Crystal record: Sr2K3TlO4 (Cm)

Sr2K3TlO4 was built from SrTl2O2 (R-3m) by replacing 75% of the Tl by K in an ordered pattern.

rVV10: plane-wave DFT (our DFT code), gave the structure
G0W0@PBEsol: many-body GW (VASP), at the rVV10 geometry

Computing times, on virtual CPUs of a shared Intel Xeon server
Method | k-points | One run
rVV10 (our DFT code) | 7×5×7 | 4.3 min on 1 CPU
r2SCAN+D3(BJ) (our DFT code) | 7×5×7 | 3.6 min on 1 CPU
HSE12 (our DFT code) | 4×3×4 | 3.2 min on 2 CPUs
HSE06+D3(BJ) (our DFT code) | 4×3×4 | 93 s on 2 CPUs
HSE06+D3(BJ) (VASP) | 4×3×4 | not given
G0W0@PBEsol (VASP) | 4×2×4 | not given
evGW0@r2SCAN (VASP) | 3×2×3 | not given
One run is the wall time to compute the 10-atom cell from scratch, at fixed geometry with those k-points, plus any analysis of its bands, orbitals and charges, which differs between methods. Semilocal runs correct the energies, forces and stresses of HSE06+D3(BJ) (our DFT code) for a coarse k-mesh, and a single run's time leaves them out.

The G0W0@PBEsol gap is rough, as its basis and k-mesh aren't fully converged. Spin-orbit coupling is left out of the properties listed below, though the crystal holds Tl. The geometry comes from the rVV10 functional, which tends to make lattice constants too large, by up to about 3%.

The crystal is monoclinic (Cm). Its primitive cell in JSON:
{"lattice_angstrom": [[1.8741, -3.246, 0.0], [5.5637, 3.2122, -0.0084], [-1.8741, 1.0819, 8.9978]], "species": ["O", "O", "O", "O", "Sr", "Sr", "K", "K", "K", "Tl"], "fractional": [[0.0835, 0.6764, 0.167], [0.5828, 0.2071, 0.1656], [0.9221, 0.3022, 0.8441], [0.4223, 0.8105, 0.8445], [0.9963, 0.9983, 0.9927], [0.4972, 0.4988, 0.9944], [0.3408, 0.1203, 0.6816], [0.8397, 0.6043, 0.6793], [0.6586, 0.8881, 0.3172], [0.1568, 0.394, 0.3137]]}

Property | rVV10 | G0W0@PBEsol
Band gap (eV) | 1.31 | 2.47
Formation energy (eV/atom) | −1.865 | n/a
Volume per atom (Å³) | 21.66 | n/a
Bulk modulus (GPa) | 27 | n/a

In rVV10 the gap is indirect; the valence edge is mainly O p; the conduction edge is mainly K s and O p. The self-consistent evGW0@r2SCAN in the program VASP gives a band gap of 2.67 eV. The hybrid HSE06+D3(BJ) in our DFT code disagrees on the volume per atom, giving 19.92 Å³.

At 0 K, rVV10 finds no imaginary vibration at the zone centre. Its rVV10 energy of mixing from SrTl2O2 and SrK2O2 in the R-3m structure is −76 meV/atom.